Relaxed structures: ZrNb3CN3

In ZrNb3CN3, one N atom in 12 (site 1 of 3) was replaced by O or P. All runs used one cell of 32 atoms, in which the atoms and the lattice relaxed.

ZrNb3CN3 (P3m1), relaxed in PBEsol:
{"group": "P3m1", "cell": {"a": 3.035, "c": 10.902}, "sites": [["C", "1a", 0, 0, 0.9991], ["N", "1a", 0, 0, 0.2468], ["N", "1a", 0, 0, 0.5059], ["N", "1a", 0, 0, 0.7481], ["Nb", "1b", "1/3", "2/3", 0.8782], ["Nb", "1c", "2/3", "1/3", 0.1224], ["Nb", "1c", "2/3", "1/3", 0.6261], ["Zr", "1b", "1/3", "2/3", 0.3734]]}

ZrNb3CN3 (P3m1), relaxed in HSE06:
{"group": "P3m1", "cell": {"a": 3.037, "c": 10.911}, "sites": [["C", "1a", 0, 0, 0.0003], ["N", "1a", 0, 0, 0.2524], ["N", "1a", 0, 0, 0.4948], ["N", "1a", 0, 0, 0.7525], ["Nb", "1b", "1/3", "2/3", 0.1213], ["Nb", "1c", "2/3", "1/3", 0.3741], ["Nb", "1c", "2/3", "1/3", 0.8774], ["Zr", "1b", "1/3", "2/3", 0.6271]]}

O substituting for N (site 1 of 3) in ZrNb3CN3 (P3m1), 1 in 12, relaxed in r2SCAN:
{"group": "P3m1", "cell": {"a": 6.095, "c": 11.069}, "sites": [["C", "1a", 0, 0, 0.0018], ["C", "3d", 0.0005, 0.5003, 0.0001], ["N", "1a", 0, 0, 0.4931], ["N", "1a", 0, 0, 0.7535], ["N", "3d", 0.0005, 0.5002, 0.7533], ["N", "3d", 0.5002, 0.0005, 0.2523], ["N", "3d", 0.5006, 0.0012, 0.4947], ["Nb", "1b", "1/3", "2/3", 0.3736], ["Nb", "1b", "1/3", "2/3", 0.8766], ["Nb", "1c", "2/3", "1/3", 0.1217], ["Nb", "3d", 0.1689, 0.3378, 0.1183], ["Nb", "3d", 0.3327, 0.1663, 0.8774], ["Nb", "3d", 0.3382, 0.1691, 0.3761], ["O", "1a", 0, 0, 0.2523], ["Zr", "1c", "2/3", "1/3", 0.6288], ["Zr", "3d", 0.1663, 0.3327, 0.6273]]}

O substituting for N (site 1 of 3) in ZrNb3CN3 (P3m1), 1 in 12, relaxed in PBEsol:
{"group": "P3m1", "cell": {"a": 6.061, "c": 10.956}, "sites": [["C", "1a", 0, 0, 0.0021], ["C", "3d", 0.0004, 0.5002, 0.0003], ["N", "1a", 0, 0, 0.4925], ["N", "1a", 0, 0, 0.7537], ["N", "3d", 0.0005, 0.5002, 0.7536], ["N", "3d", 0.5002, 0.0004, 0.2521], ["N", "3d", 0.5005, 0.0011, 0.4944], ["Nb", "1b", "1/3", "2/3", 0.3735], ["Nb", "1b", "1/3", "2/3", 0.8767], ["Nb", "1c", "2/3", "1/3", 0.1224], ["Nb", "3d", 0.1688, 0.3376, 0.1191], ["Nb", "3d", 0.3328, 0.1664, 0.8772], ["Nb", "3d", 0.3379, 0.1689, 0.3759], ["O", "1a", 0, 0, 0.2522], ["Zr", "1c", "2/3", "1/3", 0.6283], ["Zr", "3d", 0.1664, 0.3328, 0.627]]}

O substituting for N (site 1 of 3) in ZrNb3CN3 (P3m1), 1 in 12, relaxed in HSE06:
{"group": "P3m1", "cell": {"a": 6.063, "c": 10.979}, "sites": [["C", "1a", 0, 0, 0.0015], ["C", "3d", 0.0006, 0.5003, 0.9998], ["N", "1a", 0, 0, 0.4934], ["N", "1a", 0, 0, 0.7533], ["N", "3d", 0.0007, 0.5003, 0.7531], ["N", "3d", 0.5002, 0.0004, 0.2524], ["N", "3d", 0.5006, 0.0012, 0.495], ["Nb", "1b", "1/3", "2/3", 0.3737], ["Nb", "1b", "1/3", "2/3", 0.8762], ["Nb", "1c", "2/3", "1/3", 0.1218], ["Nb", "3d", 0.1689, 0.3377, 0.1184], ["Nb", "3d", 0.3325, 0.1663, 0.877], ["Nb", "3d", 0.3383, 0.1691, 0.3762], ["O", "1a", 0, 0, 0.2525], ["Zr", "1c", "2/3", "1/3", 0.6292], ["Zr", "3d", 0.1662, 0.3325, 0.6275]]}

P substituting for N (site 1 of 3) in ZrNb3CN3 (P3m1), 1 in 12, relaxed in r2SCAN:
{"group": "P3m1", "cell": {"a": 6.178, "c": 11.095}, "sites": [["C", "1a", 0, 0, 0.9962], ["C", "3d", 0.5023, 0.0046, 0.9967], ["N", "1a", 0, 0, 0.5009], ["N", "1a", 0, 0, 0.7524], ["N", "3d", 0.0002, 0.5001, 0.7523], ["N", "3d", 0.0046, 0.5023, 0.4983], ["N", "3d", 0.5003, 0.0007, 0.2533], ["Nb", "1b", "1/3", "2/3", 0.3748], ["Nb", "1b", "1/3", "2/3", 0.8734], ["Nb", "1c", "2/3", "1/3", 0.1216], ["Nb", "3d", 0.1748, 0.3496, 0.1139], ["Nb", "3d", 0.3329, 0.1664, 0.8769], ["Nb", "3d", 0.3478, 0.1739, 0.3811], ["P", "1a", 0, 0, 0.2486], ["Zr", "1c", "2/3", "1/3", 0.63], ["Zr", "3d", 0.1661, 0.3323, 0.6282]]}

P substituting for N (site 1 of 3) in ZrNb3CN3 (P3m1), 1 in 12, relaxed in PBEsol:
{"group": "P3m1", "cell": {"a": 6.142, "c": 10.983}, "sites": [["C", "1a", 0, 0, 0.9973], ["C", "3d", 0.5024, 0.0048, 0.9967], ["N", "1a", 0, 0, 0.5], ["N", "1a", 0, 0, 0.7529], ["N", "3d", 0.0051, 0.5025, 0.4981], ["N", "3d", 0.5, 0, 0.7527], ["N", "3d", 0.5003, 0.0005, 0.2528], ["Nb", "1b", "1/3", "2/3", 0.3745], ["Nb", "1b", "1/3", "2/3", 0.8733], ["Nb", "1c", "2/3", "1/3", 0.1225], ["Nb", "3d", 0.1751, 0.3502, 0.1143], ["Nb", "3d", 0.3329, 0.1664, 0.8767], ["Nb", "3d", 0.3478, 0.1739, 0.3813], ["P", "1a", 0, 0, 0.2483], ["Zr", "1c", "2/3", "1/3", 0.6296], ["Zr", "3d", 0.1663, 0.3327, 0.628]]}

P substituting for N (site 1 of 3) in ZrNb3CN3 (P3m1), 1 in 12, relaxed in HSE06:
{"group": "P3m1", "cell": {"a": 6.147, "c": 11.0}, "sites": [["C", "1a", 0, 0, 0.9959], ["C", "3d", 0.5023, 0.0046, 0.9963], ["N", "1a", 0, 0, 0.501], ["N", "1a", 0, 0, 0.7522], ["N", "3d", 0.0003, 0.5001, 0.7519], ["N", "3d", 0.0046, 0.5023, 0.4987], ["N", "3d", 0.5003, 0.0006, 0.2536], ["Nb", "1b", "1/3", "2/3", 0.375], ["Nb", "1b", "1/3", "2/3", 0.8728], ["Nb", "1c", "2/3", "1/3", 0.1218], ["Nb", "3d", 0.1749, 0.3498, 0.114], ["Nb", "3d", 0.3328, 0.1664, 0.8765], ["Nb", "3d", 0.3479, 0.1739, 0.3813], ["P", "1a", 0, 0, 0.2487], ["Zr", "1c", "2/3", "1/3", 0.6305], ["Zr", "3d", 0.166, 0.3321, 0.6285]]}
